Relaxed structures: AgSn2Te3

In AgSn2Te3, every Ag atom was replaced by Na, Cu or Au. Each began in the structure of AgSn2Te3, and the atoms and the lattice relaxed within its symmetry.

AgSn2Te3 (Immm), relaxed in r2SCAN (VASP):
{"group": "Immm", "cell": {"a": 4.381, "b": 6.15, "c": 13.002}, "sites": [["Ag", "2a", 0, 0, 0], ["Sn", "4i", 0, 0, 0.3299], ["Te", "2d", 0, 0.5, 0], ["Te", "4j", 0, 0.5, 0.3391]]}

AgSn2Te3 (Immm), relaxed in PBEsol (GPAW):
{"group": "Immm", "cell": {"a": 4.317, "b": 6.084, "c": 12.715}, "sites": [["Ag", "2a", 0, 0, 0], ["Sn", "4i", 0, 0, 0.3284], ["Te", "2d", 0, 0.5, 0], ["Te", "4j", 0, 0.5, 0.3439]]}

NaSn2Te3 (Immm), relaxed in PBEsol (GPAW):
{"group": "Immm", "cell": {"a": 4.296, "b": 6.163, "c": 13.571}, "sites": [["Na", "2a", 0, 0, 0], ["Sn", "4i", 0, 0, 0.3344], ["Te", "2d", 0, 0.5, 0], ["Te", "4j", 0, 0.5, 0.3255]]}

CuSn2Te3 (Immm), unstable to distortion according to a learned potential, relaxed in PBEsol (GPAW):
{"group": "Immm", "cell": {"a": 4.164, "b": 6.063, "c": 12.588}, "sites": [["Cu", "2a", 0, 0, 0], ["Sn", "4i", 0, 0, 0.3244], ["Te", "2d", 0, 0.5, 0], ["Te", "4j", 0, 0.5, 0.358]]}

AuSn2Te3 (Immm), unstable to distortion according to a learned potential, relaxed in PBEsol (GPAW):
{"group": "Immm", "cell": {"a": 4.306, "b": 6.066, "c": 12.65}, "sites": [["Au", "2a", 0, 0, 0], ["Sn", "4i", 0, 0, 0.3266], ["Te", "2d", 0, 0.5, 0], ["Te", "4j", 0, 0.5, 0.3478]]}

CuSn2Te3 (Immm), held on the lattice of AgSn2Te3, relaxed in r2SCAN (VASP):
{"group": "Immm", "cell": {"a": 4.381, "b": 6.15, "c": 13.002}, "sites": [["Cu", "2a", 0, 0, 0], ["Sn", "4i", 0, 0, 0.3271], ["Te", "2d", 0, 0.5, 0], ["Te", "4j", 0, 0.5, 0.3522]]}

CuSn2Te3 (Immm), held on the lattice of AgSn2Te3, relaxed in PBEsol (GPAW):
{"group": "Immm", "cell": {"a": 4.317, "b": 6.084, "c": 12.714}, "sites": [["Cu", "2a", 0, 0, 0], ["Sn", "4i", 0, 0, 0.325], ["Te", "2d", 0, 0.5, 0], ["Te", "4j", 0, 0.5, 0.3572]]}
